Relaxed structures: LuH2

In LuH2, every Lu atom was replaced by Sc or Ti. Each began in the structure of LuH2, and the atoms and the lattice relaxed within its symmetry.

ScH2 (Fm-3m), held on the lattice of LuH2, relaxed in PBE (GPAW):
{"group": "Fm-3m", "cell": {"a": 5.013}, "sites": [["H", "8c", 0.25, 0.25, 0.25], ["Sc", "4a", 0, 0, 0]]}
